Computed properties of In3RhGa2 (Immm)

In3RhGa2 was modelled from Mg3RhGa2 (Immm) by replacing Mg by In.

How was it computed?
Our DFT code relaxed the cell in r2SCAN, with our DFT code's soft PAW datasets, plane waves to 500 eV, Gaussian smearing of 0.1 eV. A copy was also relaxed with the hybrid HSE06 (our DFT code), PBEsol (our DFT code) and the machine-learned potential MACE-MPA-0.

Computing times, on virtual CPUs of a shared AMD EPYC server
Method | k-points | One run
r2SCAN (our DFT code) | 11×11×11 | 91 s on 1 CPU
r2SCAN (VASP) | 11×11×11 | not given
PBEsol (our DFT code) | 11×11×11 | 64 s on 1 CPU
MS-PBEl (VASP) | 11×11×11 | not given
r2SCAN+rVV10 (our DFT code) | 11×11×11 | 63 s on 1 CPU
HSEsol (our DFT code) | 9×9×9 | 50 s on 12 CPUs
HSE06 (our DFT code) | 9×9×9 | 73 s on 12 CPUs
MACE-MPA-0 | n/a | under 1 s on 1 CPU
One run is the wall time to compute the 6-atom cell from scratch, at fixed geometry with those k-points, plus any analysis of its bands, orbitals and charges, which differs between methods.

HSE06 tends to make a metal's bands too wide and its moments too large, so a GGA is often nearer to measurement. The density of states is a broadened average over interpolated bands, and can be 20% or more from the value at the Fermi level itself.

Where are the atoms?
The crystal is orthorhombic, Immm (No. 71), with a = 3.024 Å, b = 4.772 Å, c = 16.673 Å. Its sites are In 2a (0, 0, 0), 4j (1/2, 0, 0.1982); Ga 4j (0, 1/2, 0.1255); Rh 2c (0, 0, 1/2).

What is known of its stability?
At 0 K, r2SCAN finds no imaginary vibration at the zone centre.

What does the calculation predict?
Property | r2SCAN | HSE06 | PBEsol | MACE-MPA-0
Formation energy (eV/atom) | −0.161 | −0.236 | −0.160 | −0.171
Volume per atom (Å³) | 20.05 | 20.15 | 19.71 | 20.81
Bulk modulus (GPa) | n/a | n/a | 72 | 61
Density of states at E_F (states/eV per atom) | 0.39 | 0.31 | 0.43 | n/a
Highest phonon at Γ (cm⁻¹) | 189 | 198 | 196 | 175

It has no band gap in r2SCAN. It has none in HSEsol or HSE06 either. Local-orbital vdW-DF2 in the program SIESTA has no result, as its relaxation didn't settle in 14 steps.